Computed properties of Bi2In2S (R-3m)

Bi2In2S was built from Sc2In2S (R-3m) by replacing Sc by Bi.

Structure relaxed by PBEsol in our DFT code. Relaxed separately: the hybrid HSE06 (our DFT code), the machine-learned potential SevenNet-l3i5 and r2SCAN (our DFT code).

Computing times, on virtual CPUs of a shared AMD EPYC server
Method | k-points | One run
PBEsol (our DFT code) | 13×13×13 | 87 s on 1 CPU
r2SCAN (our DFT code) | 13×13×13 | 67 s on 1 CPU
HSE06 (our DFT code) | 11×11×11 | 2.7 min on 16 CPUs
HISS (our DFT code) | 11×11×11 | 3.7 min on 16 CPUs
SevenNet-l3i5 | n/a | under 1 s on 1 CPU
One run is the wall time to compute the 5-atom cell from scratch, at fixed geometry with those k-points, plus any analysis of its bands, orbitals and charges, which differs between methods.

A machine-learned potential finds that this structure, once disturbed, distorts and gains at least 50 meV per atom. PBEsol: This metal's shear constants change too much with the k-mesh or smearing to give. The formation energy's elemental references include the S8 molecule. HSE06 tends to make a metal's bands too wide and its moments too large, so a GGA is often nearer to measurement. The density of states is a broadened average over interpolated bands, and can be 20% or more from the value at the Fermi level itself.

Formation energy (eV/atom): PBEsol gives 0.022, HSE06 gives 0.108, SevenNet-l3i5 gives 0.081, r2SCAN gives 0.088
Volume per atom (Å³): PBEsol gives 26.78, HSE06 gives 27.51, SevenNet-l3i5 gives 29.14, r2SCAN gives 27.76
Density of states at E_F (states/eV per atom): PBEsol gives 0.45, HSE06 gives 0.41, r2SCAN gives 0.45

It has no band gap in PBEsol, and the states at the Fermi level are mainly Bi p and In p. It has none in HSE06 or HISS either. VdW-DF2 in the program VASP disagrees on the volume per atom, giving 33.08 Å³.

At 0 K, SevenNet-l3i5 finds it unstable against strain. In PBEsol it is unstable against its elements.

{"space_group": "R-3m (No. 166, hexagonal axes)", "abc_angstrom": [3.519, 3.519, 37.446], "angles": [90, 90, 120], "sites": [["S", "3a", 0, 0, 0], ["Bi", "6c", 0, 0, 0.2786], ["In", "6c", 0, 0, 0.4604]]}